Crystal record: BaZn2Si (R3m)

BaZn2Si was derived from BaCu2Si (R3m) by replacing Cu by Zn.

Method
Structure relaxed by r2SCAN in a DFT program. Relaxed separately: the hybrid HSE06, PBEsol and the machine-learned potential MACE-MPA-0.

Computing times, on virtual CPUs of a shared Intel Xeon server
Method | k-points | One run
r2SCAN | 11×11×11 | 4.3 min on 1 CPU
PBEsol | 11×11×11 | 3 min on 1 CPU
r2SCAN+rVV10 | 11×11×11 | 2.3 min on 1 CPU
HSE06 | 9×9×9 | 2.3 min on 6 CPUs
HISS | 9×9×9 | 2.1 min on 6 CPUs
MACE-MPA-0 | n/a | under 1 s on 1 CPU
One run is the wall time to compute the 4-atom cell from scratch, at fixed geometry with those k-points, plus any analysis of its bands, orbitals and charges, which differs between methods.

The Fermi velocity is from interpolated bands, which at times puts it 10 to 20% too low. HSE06 tends to make a metal's bands too wide and its moments too large, so a GGA is often nearer to measurement. The density of states is a broadened average over interpolated bands, and can be 20% or more from the value at the Fermi level itself.

Properties
Property | r2SCAN | HSE06 | PBEsol | MACE-MPA-0
Formation energy (eV/atom) | −0.221 | −0.182 | −0.201 | −0.191
Volume per atom (Å³) | 23.86 | 24.62 | 22.90 | 24.50
Bulk modulus (GPa) | n/a | n/a | n/a | 41
Density of states at E_F (states/eV per atom) | 0.44 | 0.32 | 0.47 | n/a
Mean Fermi velocity (10⁵ m/s) | 4.1 | 4.5 | 4.1 | n/a

It has no band gap in r2SCAN. It has none in HSE06 or HISS either.

Stability
At 0 K, MACE-MPA-0 finds no imaginary vibration in a supercell of 32 atoms.

Structure
data_BaZn2Si
_symmetry_space_group_name_H-M 'R3m'
_symmetry_Int_Tables_number 160
_cell_length_a 4.247
_cell_length_b 4.247
_cell_length_c 18.329
_cell_angle_alpha 90
_cell_angle_beta 90
_cell_angle_gamma 120
loop_
_atom_site_label
_atom_site_fract_x
_atom_site_fract_y
_atom_site_fract_z
Si1 0 0 0.7936
Zn1 0 0 0.2033
Zn2 0 0 0.4912
Ba1 0 0 0.0001